Trigonal Ag2BaGeCl6 from first principles

This crystal was derived from Li2PbGeCl6 (R3) by replacing Li by Ag, then replacing Pb by Ba.

Method
The geometry is from r2SCAN (our DFT code, 500 eV cutoff) under symmetry constraints. Single-point runs followed with the hybrid HSE06 (our DFT code). Values from PBEsol (our DFT code) and r2SCAN+rVV10+SOC (our DFT code) follow a separate relaxation.

Computing times, on virtual CPUs of a shared Intel Xeon server
Method | k-points | One run
r2SCAN (our DFT code) | 4×4×4 | 63 s on 1 CPU
PBEsol (our DFT code) | 4×4×4 | 51 s on 1 CPU
r2SCAN+rVV10+SOC (our DFT code) | 4×4×4 | 87 s on 2 CPUs
B3PW91 (VASP) | 3×3×3 | not given
HSE06 (our DFT code) | 3×3×3 | 1.8 min on 1 CPU
HSE06+BSE (VASP) | 4×4×4 | not given
One run is the wall time to compute the 10-atom cell from scratch, at fixed geometry with those k-points, plus any analysis of its bands, orbitals and charges, which differs between methods. The time of a method with +BSE in its name includes its semilocal bands and screening, but not the run whose gap it borrows.

Properties
Property | r2SCAN | HSE06 | PBEsol | r2SCAN+rVV10+SOC
Band gap (eV) | 3.33 | 4.32 | 2.59 | 3.20
Formation energy (eV/atom) | −1.348 | n/a | −1.179 | −1.384
Volume per atom (Å³) | 27.82 | n/a | 26.36 | 26.86
Mean static permittivity | 14.3 | n/a | 14.7 | n/a
Bulk modulus (GPa) | n/a | n/a | 29 | n/a
Harmonic-mean electron mass (m_e) | 0.924 | n/a | 0.868 | 1.045

In r2SCAN the valence edge is mainly Ag d and Cl p. The machine-learned potential SevenNet-0 has no result, as it relaxes the crystal to another structure. Excitons were added by the Bethe-Salpeter equation (HSE06+BSE, in VASP), on r2SCAN bands moved rigidly to the gap of HSE06. In tests, such excitons' binding energies lay 10 to 90% above those of published calculations. The ions are held still. In a polar crystal their screening weakens the real binding, at times severalfold if it is well under 1 eV. The equation's k-mesh and limited bands can put its refractive index 5% off, or 10% near the absorption edge. HSE06's gap is often 1 to 3 eV too narrow in a wide-gap crystal, and about 1 eV in a thin film, which puts the excitons too low by as much, and an index up to 15% too high. In HSE06+BSE, the lowest direct exciton's binding energy is 0.84 eV, the lowest bright exciton's energy is 3.48 eV and the mean refractive index at 589 nm is 2.05. The binding energy counts from the smallest direct gap, and that exciton is bright.

Stability
At 0 K, r2SCAN finds no imaginary vibration at the zone centre.

Structure
The crystal is trigonal (R3). Its primitive cell in fractional coordinates:
a, b, c = 7.489, 7.489, 7.489 Å; α, β, γ = 57.24°, 57.24°, 57.24°
Ag 0.0008 0.0008 0.0008
Ag 0.5306 0.5306 0.5306
Cl 0.607 0.9042 0.2318
Cl 0.9042 0.2318 0.607
Cl 0.2318 0.607 0.9042
Cl 0.3539 0.1602 0.7105
Cl 0.1602 0.7105 0.3539
Cl 0.7105 0.3539 0.1602
Ge 0.3258 0.3258 0.3258
Ba 0.8008 0.8008 0.8008

Ba has 6 Cl at 3.09 to 3.10 Å; Ag has 6 Cl at 2.60 to 3.04 Å; Ge has 6 Cl at 2.53 to 2.92 Å.